Monoclinic CuZnO2 from first principles

CuZnO2 was built from MgZnO2 (Cm; itself made from ZnO by substitution) by replacing Mg by Cu.

How was it computed?
The geometry is from PBE (VASP, 520 eV cutoff) under symmetry constraints. Values from the machine-learned potential MACE-MPA-0 follow a separate relaxation.

Computing times, on virtual CPUs of a shared server
Method | k-points | One run
PBE (VASP) | 12×8×12 | 5.5 min on 16 CPUs
MACE-MPA-0 | n/a | under 1 s on 1 CPU
One run is the wall time to compute the 8-atom cell from scratch, at fixed geometry with those k-points, plus any analysis of its bands, orbitals and charges, which differs between methods.

The density of states is a broadened average over interpolated bands, and can be 20% or more from the value at the Fermi level itself. PBE often misses the gap of magnetic compounds like this one. The spins were started parallel, and another order may lie lower.

Where are the atoms?
The crystal is monoclinic (Cm). Its primitive cell in POSCAR format:
CuZnO2
1.0
0 3.2262 0
-2.619 0 5.003
5.9714 -1.6131 0.0643
O Cu Zn
4 2 2
Direct
0.939 0.2743 0.878
0.1878 0.8539 0.3756
0.4362 0.7717 0.8724
0.6883 0.3509 0.3767
0.7551 0.0819 0.5101
0.503 0.1744 0.0061
0.001 0.6722 0.002
0.2502 0.5813 0.5004

What does the calculation predict?
Property | PBE | MACE-MPA-0
Formation energy (eV/atom) | −0.885 | −1.017
Spin moment per atom (μB) | 0.14 | n/a
Volume per atom (Å³) | 12.12 | 12.09
Bulk modulus (GPa) | n/a | 120
Density of states at E_F (states/eV per atom) | 0.76 | n/a

It has no band gap in PBE, and the states at the Fermi level are mainly Cu d and O p. In Quantum ESPRESSO, PBE converged to another spin state.

What is known of its stability?
At 0 K, MACE-MPA-0 finds no imaginary vibration in a supercell of 16 atoms.